Relaxed structures: Nd2ZnVO6

In Nd2ZnVO6, every Nd atom was replaced by La or Sm. Each began in the structure of Nd2ZnVO6, and the atoms and the lattice relaxed within its symmetry.

La2ZnVO6 (P4/mmm), held on the lattice of Nd2ZnVO6, spin-polarized, relaxed in PBEsol (VASP):
{"group": "P4/mmm", "cell": {"a": 3.82, "c": 7.803}, "sites": [["La", "2h", 0.5, 0.5, 0.2313], ["O", "2e", 0, 0.5, 0.5], ["O", "2f", 0, 0.5, 0], ["O", "2g", 0, 0, 0.2615], ["V", "1b", 0, 0, 0.5], ["Zn", "1a", 0, 0, 0]]}
